Relaxed structures: Pt3Bi2Se2

In Pt3Bi2Se2, every Bi atom was replaced by P, As or Sb. Each began in the structure of Pt3Bi2Se2, and the atoms and the lattice relaxed within its symmetry.

Pt3Bi2Se2 (I213), relaxed in PBE (GPAW):
{"group": "I2_13", "cell": {"a": 8.667}, "sites": [["Bi", "8a", 0.2323, 0.2323, 0.2323], ["Pt", "12b", 0, 0.25, 0.9549], ["Se", "8a", 0.0324, 0.4676, 0.5324]]}

Pt3Sb2Se2 (I213), held on the lattice of Pt3Bi2Se2, relaxed in PBE (GPAW):
{"group": "I2_13", "cell": {"a": 8.666}, "sites": [["Pt", "12b", 0, 0.25, 0.9457], ["Sb", "8a", 0.2282, 0.2282, 0.2282], ["Se", "8a", 0.0331, 0.4669, 0.5331]]}
